Monoclinic LaY2Ga3N6 from first principles

This crystal was modelled from LaFeN2 (P3121) by replacing Fe by Ga, then replacing 66.7% of the La by Y in an ordered pattern.

How was it computed?
The geometry is from HSE06 (VASP, 520 eV cutoff) under symmetry constraints. Single-point runs followed with LAK (VASP). Values from r2SCAN (VASP) and the machine-learned potential PET-OMAD-S follow a separate relaxation.

Computing times, on virtual CPUs of a shared Intel Xeon server
Method | k-points | One run
HSE06 (VASP) | 3×3×3 | 21 min on 16 CPUs
r2SCAN (VASP) | 5×5×4 | 2.8 min on 6 CPUs
LAK (VASP) | 5×5×4 | 10 min on 2 CPUs
RS-DDH (VASP) | 3×3×2 | 6.3 min on 16 CPUs
PET-OMAD-S | n/a | under 1 s on 1 CPU
One run is the wall time to compute the 12-atom cell from scratch, at fixed geometry with those k-points, plus any analysis of its bands, orbitals and charges, which differs between methods. One run of RS-DDH (VASP) leaves out the run for its permittivity. Semilocal runs correct the energies, forces and stresses of HSE06 (VASP) for a coarse k-mesh, and a single run's time leaves them out.

The HSE06 k-mesh is coarse, which can put its gap about 0.05 eV off.

Where are the atoms?
Monoclinic, C2 (No. 5), with a = 9.657 Å, b = 5.466 Å, c = 6.430 Å, β = 90.3°
N 4c (0.219, 0.132, 0.086), 4c (0.048, 0.653, 0.289), 4c (0.156, 0.232, 0.614)
Ga 4c (0.206, 0.795, 0.159), 2b (0, 0.395, 1/2)
Y 4c (0.330, 0.313, 0.362)
La 2a (0, 0.355, 0)

La has 4 N at 2.50 to 2.51 Å; Y has 4 N at 2.30 to 2.38 Å; Ga has 4 N at 1.89 to 2.01 Å.

What does the calculation predict?
Property | Method and value
Band gap (eV) | HSE06 gives 3.61, r2SCAN gives 2.87, LAK gives 3.12
Formation energy (eV/atom) | HSE06 gives −1.049, r2SCAN gives −1.162, PET-OMAD-S gives −0.972
Volume per atom (Å³) | HSE06 gives 14.14, r2SCAN gives 14.25, PET-OMAD-S gives 14.09
Bulk modulus (GPa) | PET-OMAD-S gives 139
Harmonic-mean electron mass (m_e) | r2SCAN gives 0.629

In HSE06 the gap is indirect.

What is known of its stability?
At 0 K, PET-OMAD-S finds no imaginary vibration at the zone centre. Its HSE06 energy of mixing from LaGaN2 and YGaN2 in the P3121 structure is −3 meV/atom.